Monoclinic LiTl2Bi3Se6 from first principles

The starting structure is that of TlBiSe2 (R-3m), with 1/3 of the Tl replaced by Li in one ordered arrangement.

How was it computed?
We optimised the atoms and lattice with plane-wave PBE in GPAW, keeping the symmetry. We then ran r2SCAN (VASP) on the result. For comparison we relaxed it with the machine-learned potential PET-OMat-S.

Computing times, on virtual CPUs of a shared server
Method | k-points | One run
PBE (GPAW) | 6×6×6 | 9.6 min on 8 CPUs
r2SCAN (VASP) | 6×6×6 | not given
PET-OMat-S | n/a | under 1 s on 1 CPU
One run is the wall time to compute the 12-atom cell from scratch, at fixed geometry with those k-points, plus any analysis of its bands, orbitals and charges, which differs between methods.

Spin-orbit coupling is left out of the properties listed below, though the crystal holds Bi and Tl. In PBE, the valence edge lies off the points of symmetry and was only roughly located, which at times puts the hole mass 10% or more off.

Where are the atoms?
data_LiTl2Bi3Se6
_symmetry_space_group_name_H-M 'C2/m'
_symmetry_Int_Tables_number 12
_cell_length_a 14.726
_cell_length_b 4.267
_cell_length_c 12.37
_cell_angle_alpha 90
_cell_angle_beta 116.96
_cell_angle_gamma 90
loop_
_atom_site_label
_atom_site_fract_x
_atom_site_fract_y
_atom_site_fract_z
Li1 0 0 0
Se1 0.6556 0 0.0622
Se2 0.3433 0 0.4161
Se3 0.0229 0 0.7563
Tl1 0.662 0 0.3266
Bi1 0.3244 0 0.1609
Bi2 0 0 0.5

What does the calculation predict?
Property | Method and value
Band gap (eV) | PBE gives 0.41, r2SCAN gives 0.68
Formation energy (eV/atom) | PBE gives −0.515, PET-OMat-S gives −0.518
Volume per atom (Å³) | PBE gives 28.86, PET-OMat-S gives 28.87
Bulk modulus (GPa) | PET-OMat-S gives 34
Harmonic-mean electron mass (m_e) | PBE gives 0.169
Harmonic-mean hole mass (m_e) | PBE gives 0.31

In PBE the gap is indirect; the valence edge is mainly Se p and Tl s; the conduction edge is mainly Bi p and Se s.

What is known of its stability?
At 0 K, PET-OMat-S finds it unstable, with imaginary vibration at the zone centre (down to 81i cm⁻¹).